Computed properties of GaBNSb (Cmm2)

This crystal was derived from GaBNAs (Cmm2; itself made from BN by substitution) by replacing As by Sb.

Structure relaxed by rVV10 in our DFT code. Also run on that structure: mTASK (VASP). Relaxed separately: r2SCAN+D3(BJ) (VASP).

Computing times, on virtual CPUs of a shared AMD EPYC server
Method | k-points | One run
rVV10 (our DFT code) | 13×13×7 | 41 s on 1 CPU
r2SCAN+D3(BJ) (VASP) | 13×13×7 | not given
mTASK (VASP) | 13×13×7 | not given
HISS+SOC (our DFT code) | 7×7×4 | 4.6 min on 4 CPUs
HSE06+D3(BJ) (VASP) | 7×7×4 | not given
One run is the wall time to compute the 4-atom cell from scratch, at fixed geometry with those k-points, plus any analysis of its bands, orbitals and charges, which differs between methods.

A machine-learned potential finds that this structure, once disturbed, distorts and gains at least 259 meV per atom. The Fermi velocity is from interpolated bands, which at times puts it 10 to 20% too low. mTASK is a more strongly nonlocal form of the meta-GGA TASK, made for the gaps of low-dimensional materials. The density of states is a broadened average over interpolated bands, and can be 20% or more from the value at the Fermi level itself. The geometry comes from the rVV10 functional, which tends to make lattice constants too large, by up to about 3%.

data_GaBNSb
_symmetry_space_group_name_H-M 'Cmm2'
_symmetry_Int_Tables_number 35
_cell_length_a 3.625
_cell_length_b 6.757
_cell_length_c 6.142
_cell_angle_alpha 90
_cell_angle_beta 90
_cell_angle_gamma 90
loop_
_atom_site_label
_atom_site_fract_x
_atom_site_fract_y
_atom_site_fract_z
B1 0 0 0.069
N1 0 0 0.2989
Ga1 0 0.5 0.4369
Sb1 0 0.5 0.8619

At 0 K, rVV10 finds it unstable, with imaginary vibration at the zone centre (down to 89i cm⁻¹). In rVV10 it is unstable against its elements.

Formation energy (eV/atom): rVV10 gives 0.264, r2SCAN+D3(BJ) gives 0.242
Volume per atom (Å³): rVV10 gives 18.80, r2SCAN+D3(BJ) gives 17.95
Density of states at E_F (states/eV per atom): rVV10 gives 0.25, r2SCAN+D3(BJ) gives 0.21, mTASK gives 0.18
Highest phonon at Γ (cm⁻¹): rVV10 gives 1168
Mean Fermi velocity (10⁵ m/s): rVV10 gives 6.1, r2SCAN+D3(BJ) gives 6.6, mTASK gives 7.3

It has no band gap in rVV10. Local-orbital rev-vdW-DF2 in the program CP2K has no result, as it failed a test of convergence.